Tetragonal Sr2BiNbS6 from first principles

This crystal was built from Sr2BiNbO6 (P4/mmm; itself made from SrSnO3 by substitution) by replacing O by S.

Method
VASP relaxed the cell in PBE, with PBE PAW potentials (S, Sr_sv, Nb_sv, Bi_d), a 520 eV cutoff, Gaussian smearing of 0.1 eV. A copy was also relaxed with the machine-learned potential MACE-MPA-0.

Computing times, on virtual CPUs of a shared server
Method | k-points | One run
PBE (VASP) | 6×6×3 | 3.4 min on 1 CPU
MACE-MPA-0 | n/a | under 1 s on 1 CPU
One run is the wall time to compute the 10-atom cell from scratch, at fixed geometry with those k-points, plus any analysis of its bands, orbitals and charges, which differs between methods.

A machine-learned potential finds that this structure, once disturbed, distorts and gains at least 248 meV per atom. The density of states is a broadened average over interpolated bands, and can be 20% or more from the value at the Fermi level itself. The formation energy's elemental references include the S8 molecule.

Structure
The crystal is tetragonal, P4/mmm (No. 123), with a = 5.082 Å, c = 10.085 Å. Its sites are S 2g (0, 0, 0.2340), 2f (0, 1/2, 0), 2e (0, 1/2, 1/2); Sr 2h (1/2, 1/2, 0.2499); Nb 1a (0, 0, 0); Bi 1b (0, 0, 1/2).

Properties
Method | Formation energy (eV/atom) | Volume per atom (Å³) | Density of states at E_F (states/eV per atom)
PBE | −0.953 | 26.04 | 0.15
MACE-MPA-0 | −0.948 | 26.56 | n/a

It has no band gap in PBE, and the states at the Fermi level are mainly S p and Nb d.

Stability
At 0 K, MACE-MPA-0 finds it unstable, with imaginary vibration at the zone centre (down to 174i cm⁻¹).